Relaxed structures: GeSi2N4

Biaxial strain was applied to GeSi2N4 in the (001) plane. Positive strain is tensile. Indices refer to the conventional cell of the ordered crystal (Pm). On the hexagonal axes of the simpler crystal in which Si and Ge aren't told apart, (001) is of the type {10-10}. The atoms and the rest of the lattice relaxed, so that the only stress is the imposed one.

GeSi2N4 (Pm), -1.5% biaxial strain in the (001) plane, relaxed in PBEsol (VASP):
{"group": "Pm", "cell": {"a": 7.642, "b": 2.922, "c": 7.812, "beta": 119.2}, "sites": [["Ge", "1a", 0.1793, 0, 0.4171], ["Ge", "1b", 0.762, 0.5, 0.168], ["N", "1a", 0.3301, 0, 0.2937], ["N", "1a", 0.3427, 0, 0.6814], ["N", "1a", 0.7017, 0, 0.0155], ["N", "1a", 0.9714, 0, 0.6688], ["N", "1b", 0.0265, 0.5, 0.3438], ["N", "1b", 0.2988, 0.5, 0.9719], ["N", "1b", 0.6612, 0.5, 0.3365], ["N", "1b", 0.6685, 0.5, 0.6929], ["Si", "1a", 0.2319, 0, 0.8294], ["Si", "1a", 0.597, 0, 0.7641], ["Si", "1b", 0.4026, 0.5, 0.2282], ["Si", "1b", 0.8262, 0.5, 0.5888]]}

GeSi2N4 (Pm), +1.5% biaxial strain in the (001) plane, relaxed in PBEsol (VASP):
{"group": "Pm", "cell": {"a": 7.723, "b": 3.011, "c": 7.75, "beta": 118.82}, "sites": [["Ge", "1a", 0.7738, 0, 0.176], ["Ge", "1b", 0.5904, 0.5, 0.7609], ["N", "1a", 0.0439, 0, 0.3396], ["N", "1a", 0.2938, 0, 0.9706], ["N", "1a", 0.6634, 0, 0.3384], ["N", "1a", 0.6733, 0, 0.6924], ["N", "1b", 0.3226, 0.5, 0.6653], ["N", "1b", 0.3322, 0.5, 0.3011], ["N", "1b", 0.7017, 0.5, 0.0284], ["N", "1b", 0.9678, 0.5, 0.6672], ["Si", "1a", 0.4051, 0, 0.2324], ["Si", "1a", 0.828, 0, 0.5901], ["Si", "1b", 0.1782, 0.5, 0.4099], ["Si", "1b", 0.2258, 0.5, 0.8276]]}

GeSi2N4 (Pm), +3% biaxial strain in the (001) plane, relaxed in PBEsol (VASP):
{"group": "Pm", "cell": {"a": 7.683, "b": 3.056, "c": 7.712, "beta": 117.46}, "sites": [["Ge", "1a", 0.7794, 0, 0.1747], ["Ge", "1b", 0.5892, 0.5, 0.7613], ["N", "1a", 0.047, 0, 0.343], ["N", "1a", 0.2891, 0, 0.9703], ["N", "1a", 0.6643, 0, 0.3367], ["N", "1a", 0.6685, 0, 0.6899], ["N", "1b", 0.3216, 0.5, 0.6668], ["N", "1b", 0.3347, 0.5, 0.3017], ["N", "1b", 0.7096, 0.5, 0.0289], ["N", "1b", 0.9643, 0.5, 0.6663], ["Si", "1a", 0.4061, 0, 0.2322], ["Si", "1a", 0.8259, 0, 0.5873], ["Si", "1b", 0.1799, 0.5, 0.4129], ["Si", "1b", 0.2203, 0.5, 0.8281]]}

GeSi2N4 (Pm), +3% biaxial strain in the (001) plane, other dimensions held, relaxed in PBEsol (VASP):
{"group": "Pm", "cell": {"a": 7.824, "b": 3.056, "c": 7.846, "beta": 118.68}, "sites": [["Ge", "1a", 0.7765, 0, 0.1784], ["Ge", "1b", 0.5907, 0.5, 0.7639], ["N", "1a", 0.0465, 0, 0.34], ["N", "1a", 0.2922, 0, 0.9682], ["N", "1a", 0.6634, 0, 0.3386], ["N", "1a", 0.6722, 0, 0.6941], ["N", "1b", 0.3226, 0.5, 0.6649], ["N", "1b", 0.3326, 0.5, 0.2991], ["N", "1b", 0.7043, 0.5, 0.0312], ["N", "1b", 0.9654, 0.5, 0.6667], ["Si", "1a", 0.405, 0, 0.23], ["Si", "1a", 0.8252, 0, 0.5903], ["Si", "1b", 0.1805, 0.5, 0.4097], ["Si", "1b", 0.2231, 0.5, 0.8249]]}
